Tetragonal InAlTe2 from first principles

The starting structure is a calculated one from the Alexandria database (agm002791030).

Method
The geometry is from HSE06 (VASP, 450 eV cutoff) under symmetry constraints. Single-point runs followed with evGW0@r2SCAN (VASP). Values from r2SCAN (VASP) follow a separate relaxation.

Computing times, on virtual CPUs of a shared Intel Xeon server
Method | k-points | One run
HSE06 (VASP) | 3×3×3 | 5.8 min on 6 CPUs
r2SCAN (VASP) | 4×4×4 | 3.2 min on 1 CPU
mBJ+SOC (VASP) | 4×4×4 | 7.6 min on 2 CPUs
TASK (VASP) | 4×4×4 | 15 min on 1 CPU
evGW0@r2SCAN (VASP) | 3×3×3 | 32 min on 16 CPUs
One run is the wall time to compute the 8-atom cell from scratch, at fixed geometry with those k-points, plus any analysis of its bands, orbitals and charges, which differs between methods. Semilocal runs correct the energies, forces and stresses of HSE06 (VASP) for a coarse k-mesh, and a single run's time leaves them out.

A machine-learned potential finds that this structure, once disturbed, distorts and gains at least 9 meV per atom. The evGW0@r2SCAN k-mesh misses a band edge, which was reached by a step of 0.09 eV along the r2SCAN bands. Spin-orbit coupling is left out of the properties listed below, though the crystal holds Te. The HSE06 k-mesh is coarse, which can put its gap about 0.05 eV off.

Structure
The crystal is tetragonal (I-42d). Its primitive cell in POSCAR format:
InAlTe2
1.0
-3.8974 3.8974 4.5091
3.8974 -3.8974 4.5091
3.8974 3.8974 -4.5091
Al In Te
2 2 4
Direct
0.5 0.5 0
0.25 0.75 0.5
0 0 0
0.75 0.25 0.5
0.375 0.4528 0.5778
0.5472 0.125 0.9222
0.875 0.7972 0.4222
0.2028 0.625 0.0778

Properties
Property | HSE06 | evGW0@r2SCAN | r2SCAN
Band gap (eV) | 1.80 | 2.06 | 1.56
Formation energy (eV/atom) | −0.399 | n/a | −0.388
Volume per atom (Å³) | 34.25 | n/a | 34.18
Harmonic-mean electron mass (m_e) | 0.341 | n/a | 0.365

In HSE06 the gap is indirect; the valence edge is mainly Te p and In s. LDA in the program GPAW disagrees on the volume per atom, giving 30.40 Å³. PBEsol in the program VASP disagrees on the formation energy, giving −0.240 eV/atom. The machine-learned potential SevenNet-0 has no result, as it relaxes the crystal to another structure.

Stability
At 0 K, PBEsol in the program VASP finds it unstable against strain.